Relaxed structures: PbSi5

Films of PbSi5 with (11-20) faces were cut to different thicknesses. Each has the bulk's composition, and bare surfaces. The in-plane lattice was held at the bulk's, and all atoms relaxed.

The (11-20) surface of PbSi5 (P3m1), 4.0 Å film, relaxed in PBEsol (GPAW):
12
Lattice="9.8877 0 0 0 6.9096 0 0 0 14.9945" pbc="T T F"
Si 8.652 1.247 5.929
Pb 8.651 5.247 6.128
Si 0.987 1.819 6.893
Si 6.429 1.817 6.892
Si 2.45 3.575 7.433
Si 4.965 3.569 7.444
Si 2.45 0.121 7.562
Si 4.965 0.114 7.55
Si 0.987 5.274 8.101
Si 6.429 5.272 8.102
Pb 8.651 1.793 8.867
Si 8.652 4.701 9.065

The (11-20) surface of PbSi5 (P3m1), 6.0 Å film, relaxed in PBEsol (GPAW):
18
Lattice="9.8877 0 0 0 6.9096 0 0 0 16.989" pbc="T T F"
Si 9.402 1.354 5.973
Si 5.388 5.867 6.201
Pb 8.049 6.013 6.581
Si 1.484 1.196 7.201
Si 2.688 3.176 7.243
Si 4.936 3.808 7.225
Pb 8.398 1.913 8.495
Si 5.715 2.004 8.495
Si 9.091 4.489 8.495
Si 1.485 4.703 8.495
Si 5.104 6.539 8.495
Si 2.718 6.621 8.495
Si 2.688 3.176 9.746
Si 1.484 1.196 9.789
Si 4.936 3.808 9.764
Pb 8.049 6.013 10.408
Si 5.388 5.867 10.788
Si 9.402 1.354 11.016

The (11-20) surface of PbSi5 (P3m1), 8.0 Å film, relaxed in PBEsol (GPAW):
24
Lattice="9.8877 0 0 0 6.9096 0 0 0 18.9836" pbc="T T F"
Si 9.445 1.36 5.792
Si 5.404 5.77 6.424
Si 2.474 3.37 6.518
Pb 8.116 6.079 6.621
Si 1.552 1.268 7.011
Si 4.663 3.685 7.212
Pb 8.395 2.113 8.269
Si 9.327 4.585 8.437
Si 5.698 2.106 8.527
Si 1.769 4.503 8.465
Si 4.902 6.777 8.527
Si 2.524 6.751 8.584
Si 2.524 3.296 10.399
Si 1.769 1.048 10.518
Si 9.327 1.13 10.546
Si 4.902 3.322 10.456
Si 5.698 5.561 10.456
Pb 8.395 5.568 10.714
Si 4.663 0.23 11.772
Si 1.552 4.723 11.972
Pb 8.116 2.625 12.362
Si 2.474 6.825 12.466
Si 5.404 2.315 12.559
Si 9.445 4.815 13.191
